Relaxed structures: Pt6AuSn

One point defect at a time was put into Pt6AuSn: Au-on-Sn antisite; Pt vacancy (next to 2 Au, 8 Pt and 2 Sn); B interstitial. The perfect cell has 32 atoms. Its lattice was held, and the atoms relaxed.

Pt6AuSn (P4/mmm), relaxed in r2SCAN:
{"group": "P4/mmm", "cell": {"a": 4.003, "c": 8.005}, "sites": [["Au", "1c", 0.5, 0.5, 0], ["Pt", "1a", 0, 0, 0], ["Pt", "1b", 0, 0, 0.5], ["Pt", "4i", 0, 0.5, 0.2522], ["Sn", "1d", 0.5, 0.5, 0.5]]}

Pt6AuSn (P4/mmm), relaxed in PBEsol:
{"group": "P4/mmm", "cell": {"a": 3.978, "c": 7.968}, "sites": [["Au", "1c", 0.5, 0.5, 0], ["Pt", "1a", 0, 0, 0], ["Pt", "1b", 0, 0, 0.5], ["Pt", "4i", 0, 0.5, 0.251], ["Sn", "1d", 0.5, 0.5, 0.5]]}

A neutral Au-on-Sn antisite in Pt6AuSn (P4/mmm), 32-atom cell, relaxed in r2SCAN:
{"group": "I4/mmm", "cell": {"a": 8.005, "c": 16.009}, "sites": [["Au", "2b", 0, 0, 0.5], ["Au", "4d", 0, 0.5, 0.25], ["Au", "4e", 0, 0, 0.2515], ["Pt", "8f", 0.25, 0.25, 0.25], ["Pt", "8h", 0.2483, 0.2483, 0], ["Pt", "16n", 0, 0.2496, 0.1246], ["Pt", "16n", 0, 0.2514, 0.3759], ["Sn", "2a", 0, 0, 0], ["Sn", "4c", 0, 0.5, 0]]}

A neutral Au-on-Sn antisite in Pt6AuSn (P4/mmm), 32-atom cell, relaxed in PBEsol:
{"group": "I4/mmm", "cell": {"a": 7.956, "c": 15.936}, "sites": [["Au", "2b", 0, 0, 0.5], ["Au", "4d", 0, 0.5, 0.25], ["Au", "4e", 0, 0, 0.2509], ["Pt", "8f", 0.25, 0.25, 0.25], ["Pt", "8h", 0.2489, 0.2489, 0], ["Pt", "16n", 0, 0.25, 0.125], ["Pt", "16n", 0, 0.2506, 0.3754], ["Sn", "2a", 0, 0, 0], ["Sn", "4c", 0, 0.5, 0]]}

A neutral Pt vacancy (next to 2 Au, 8 Pt and 2 Sn) in Pt6AuSn (P4/mmm), 32-atom cell, relaxed in r2SCAN:
{"group": "Imm2", "cell": {"a": 8.005, "b": 8.005, "c": 16.009}, "sites": [["Au", "4d", 0, 0.237, 0.2545], ["Au", "4d", 0, 0.2507, 0.7502], ["Pt", "2a", 0, 0, 0.1243], ["Pt", "2a", 0, 0, 0.625], ["Pt", "2a", 0, 0, 0.8775], ["Pt", "2b", 0, 0.5, 0.1293], ["Pt", "2b", 0, 0.5, 0.3735], ["Pt", "2b", 0, 0.5, 0.6175], ["Pt", "2b", 0, 0.5, 0.8778], ["Pt", "4c", 0.2461, 0, 0.4999], ["Pt", "4c", 0.2461, 0.5, 0.7508], ["Pt", "4c", 0.2495, 0.5, 0.4978], ["Pt", "4c", 0.2497, 0.5, 0.2517], ["Pt", "8e", 0.2462, 0.2442, 0.3759], ["Pt", "8e", 0.2483, 0.2498, 0.124], ["Sn", "4d", 0, 0.2414, 0.4947], ["Sn", "4d", 0, 0.2509, 0.0004]]}

A neutral Pt vacancy (next to 2 Au, 8 Pt and 2 Sn) in Pt6AuSn (P4/mmm), 32-atom cell, relaxed in PBEsol:
{"group": "Imm2", "cell": {"a": 7.956, "b": 7.956, "c": 15.936}, "sites": [["Au", "4d", 0, 0.2374, 0.2545], ["Au", "4d", 0, 0.2497, 0.75], ["Pt", "2a", 0, 0, 0.1247], ["Pt", "2a", 0, 0, 0.6246], ["Pt", "2a", 0, 0, 0.8772], ["Pt", "2b", 0, 0.5, 0.1299], ["Pt", "2b", 0, 0.5, 0.3731], ["Pt", "2b", 0, 0.5, 0.6191], ["Pt", "2b", 0, 0.5, 0.8763], ["Pt", "4c", 0.2463, 0.5, 0.7507], ["Pt", "4c", 0.2475, 0.5, 0.4982], ["Pt", "4c", 0.2493, 0.5, 0.2514], ["Pt", "4c", 0.2498, 0, 0.5001], ["Pt", "8e", 0.2473, 0.2449, 0.3753], ["Pt", "8e", 0.2489, 0.2496, 0.1247], ["Sn", "4d", 0, 0.2397, 0.4942], ["Sn", "4d", 0, 0.2498, 0.0005]]}

A neutral B interstitial in Pt6AuSn (P4/mmm), 32-atom cell, relaxed in r2SCAN:
{"group": "I4mm", "cell": {"a": 8.005, "c": 16.009}, "sites": [["Au", "8c", 0.2485, 0.2485, 0.9923], ["B", "2a", 0, 0, 0.6095], ["Pt", "2a", 0, 0, 0.2437], ["Pt", "2a", 0, 0, 0.482], ["Pt", "2a", 0, 0, 0.7441], ["Pt", "2a", 0, 0, 0.994], ["Pt", "4b", 0, 0.5, 0.2438], ["Pt", "4b", 0, 0.5, 0.4915], ["Pt", "8d", 0, 0.2476, 0.1199], ["Pt", "8d", 0, 0.2491, 0.8672], ["Pt", "8d", 0, 0.2529, 0.3656], ["Pt", "8d", 0, 0.2604, 0.6184], ["Sn", "8c", 0.2481, 0.2481, 0.2445]]}

A neutral B interstitial in Pt6AuSn (P4/mmm), 32-atom cell, relaxed in PBEsol:
{"group": "I4mm", "cell": {"a": 7.956, "c": 15.936}, "sites": [["Au", "8c", 0.2488, 0.2488, 0.9923], ["B", "2a", 0, 0, 0.6108], ["Pt", "2a", 0, 0, 0.2436], ["Pt", "2a", 0, 0, 0.4828], ["Pt", "2a", 0, 0, 0.7448], ["Pt", "2a", 0, 0, 0.9935], ["Pt", "4b", 0, 0.5, 0.2439], ["Pt", "4b", 0, 0.5, 0.4913], ["Pt", "8d", 0, 0.2473, 0.119], ["Pt", "8d", 0, 0.2495, 0.8677], ["Pt", "8d", 0, 0.2525, 0.3662], ["Pt", "8d", 0, 0.2613, 0.6179], ["Sn", "8c", 0.2481, 0.2481, 0.2443]]}
